Crystal record: Sr4ZnHg3O8 (R-3m)

Sr4ZnHg3O8 was built from SrZnO2 (R-3m) by replacing 75% of the Zn by Hg in an ordered pattern.

How was it computed?
We optimised the atoms and lattice with plane-wave HSE06 in VASP, keeping the symmetry. For comparison we relaxed it with r2SCAN (VASP) and the machine-learned potential MACE-MPA-0+D3(BJ).

Computing times, on virtual CPUs of a shared Intel Xeon server
Method | k-points | One run
HSE06 (VASP) | 2×2×2 | 5.1 min on 8 CPUs
r2SCAN (VASP) | 4×4×4 | 4.1 min on 8 CPUs
DD-RSH-CAM (VASP) | 2×2×2 | 3.3 min on 12 CPUs
MACE-MPA-0+D3(BJ) | n/a | under 1 s on 1 CPU
One run is the wall time to compute the 16-atom cell from scratch, at fixed geometry with those k-points, plus any analysis of its bands, orbitals and charges, which differs between methods. One run of DD-RSH-CAM (VASP) leaves out the run for its permittivity. Semilocal runs correct the energies, forces and stresses of HSE06 (VASP) for a coarse k-mesh, and a single run's time leaves them out.

Spin-orbit coupling is left out of the properties listed below, though the crystal holds Hg. The HSE06 k-mesh is coarse, which can put its gap about 0.05 eV off.

Where are the atoms?
The crystal is trigonal, R-3m (No. 166, hexagonal axes), with a = 7.709 Å, c = 18.869 Å. Its sites are O 6c (0, 0, 0.4061), 18h (0.3349, 0.1674, 0.0624); Hg 9d (0, 1/2, 1/2); Zn 3b (0, 0, 1/2); Sr 9e (0, 1/2, 0), 3a (0, 0, 0).

What is known of its stability?
At 0 K, MACE-MPA-0+D3(BJ) finds no imaginary vibration at the zone centre. Its HSE06 energy of mixing from SrZnO2 and SrHgO2 in the R-3m structure is +6 meV/atom.

What does the calculation predict?
Property | Method and value
Band gap (eV) | HSE06 gives 3.90, r2SCAN gives 2.73
Formation energy (eV/atom) | HSE06 gives −1.798, r2SCAN gives −1.933, MACE-MPA-0+D3(BJ) gives −1.942
Volume per atom (Å³) | HSE06 gives 20.23, r2SCAN gives 20.07, MACE-MPA-0+D3(BJ) gives 20.23
Bulk modulus (GPa) | MACE-MPA-0+D3(BJ) gives 62

In HSE06 the gap is indirect; the valence edge is mainly O p; the conduction edge is mainly O p and Hg d. The hybrid DD-RSH-CAM in the program VASP disagrees on the band gap, giving 5.44 eV.